Relaxed structures: BiFeO3

Biaxial strain was applied to BiFeO3 in the (0001) plane. Positive strain is tensile. The atoms and the rest of the lattice relaxed, so that the only stress is the imposed one.

BiFeO3 (R3c), +0.75% biaxial strain in the (0001) plane, spin-polarized, relaxed in r2SCAN (VASP):
{"group": "R3c", "cell": {"a": 5.616, "c": 13.768}, "sites": [["Bi", "6a", 0, 0, 0.0009], ["Fe", "6a", 0, 0, 0.2777], ["O", "18b", 0.0178, 0.4411, 0.0482]]}

BiFeO3 (R3c), +1.5% biaxial strain in the (0001) plane, spin-polarized, relaxed in r2SCAN (VASP):
{"group": "R3c", "cell": {"a": 5.658, "c": 13.712}, "sites": [["Bi", "6a", 0, 0, 0.0004], ["Fe", "6a", 0, 0, 0.2772], ["O", "18b", 0.0181, 0.4422, 0.0485]]}

BiFeO3 (R3c), +2.25% biaxial strain in the (0001) plane, spin-polarized, relaxed in r2SCAN (VASP):
{"group": "R3c", "cell": {"a": 5.7, "c": 13.659}, "sites": [["Bi", "6a", 0, 0, 0.4999], ["Fe", "6a", 0, 0, 0.2766], ["O", "18b", 0.0183, 0.4435, 0.0489]]}

BiFeO3 (R3c), +2.25% biaxial strain in the (0001) plane, spin-polarized, relaxed in PBEsol (VASP):
{"group": "R3c", "cell": {"a": 5.67, "c": 13.389}, "sites": [["Bi", "6a", 0, 0, 0.0041], ["Fe", "6a", 0, 0, 0.2756], ["O", "18b", 0.0178, 0.4351, 0.0478]]}

BiFeO3 (R3c), +2.25% biaxial strain in the (0001) plane, other dimensions held, spin-polarized, relaxed in r2SCAN (VASP):
{"group": "R3c", "cell": {"a": 5.7, "c": 13.838}, "sites": [["Bi", "6a", 0, 0, 0.4979], ["Fe", "6a", 0, 0, 0.2769], ["O", "18b", 0.0179, 0.4458, 0.0494]]}

BiFeO3 (R3c), +2.25% biaxial strain in the (0001) plane, other dimensions held, spin-polarized, relaxed in PBEsol (VASP):
{"group": "R3c", "cell": {"a": 5.67, "c": 13.633}, "sites": [["Bi", "6a", 0, 0, 0.0015], ["Fe", "6a", 0, 0, 0.2761], ["O", "18b", 0.0172, 0.4365, 0.0485]]}
